In2Al3N4P (I-4m2)

In2Al3N4P was modelled from Ga2Al3N4P (I-4m2; itself made from AlN by substitution) by replacing Ga by In.

Method
We optimised the atoms and lattice with plane-wave r2SCAN in VASP, keeping the symmetry. For comparison we relaxed it with PBEsol (VASP) and the machine-learned potential PET-OMAD-S.

Computing times, on virtual CPUs of a shared Intel Xeon server
Method | k-points | One run
r2SCAN (VASP) | 10×10×10 | 5.7 min on 2 CPUs
PBEsol (VASP) | 10×10×10 | 3.9 min on 1 CPU
TM (VASP) | 10×10×10 | 4.8 min on 2 CPUs
HSE06 (VASP) | 10×10×10 | 68 min on 16 CPUs
PET-OMAD-S | n/a | under 1 s on 1 CPU
One run is the wall time to compute the 10-atom cell from scratch, at fixed geometry with those k-points, plus any analysis of its bands, orbitals and charges, which differs between methods. HSE06 (VASP) takes its exact exchange from every second k-point along each axis.

The formation energy's elemental references include orthorhombic P. The density of states is a broadened average over interpolated bands, and can be 20% or more from the value at the Fermi level itself.

Structure
The crystal is tetragonal (I-4m2). Its primitive cell in extended XYZ format, in Å:
10
Lattice="0 -3.4099 0 -3.4099 0 0 1.7049 -1.7049 -11.7731" pbc="T T T"
N 0 -1.705 -8.972
N 0 -1.705 -2.801
N -1.705 -3.41 -0.936
N -1.705 -3.41 -10.838
Al 0 -3.41 -9.9
Al -1.705 -1.705 -1.873
Al 0 0 0
P -1.705 -3.41 -5.887
In -1.705 -1.705 -7.632
In 0 -3.41 -4.141

Properties
Property | r2SCAN | PBEsol | PET-OMAD-S
Formation energy (eV/atom) | −0.840 | −0.721 | −0.726
Volume per atom (Å³) | 13.69 | 13.67 | 13.70
Bulk modulus (GPa) | n/a | n/a | 144
Density of states at E_F (states/eV per atom) | 0.05 | 0.07 | n/a

It has no band gap in r2SCAN. It has none in HSE06 either.

Stability
At 0 K, PET-OMAD-S finds no imaginary vibration in a supercell of 40 atoms.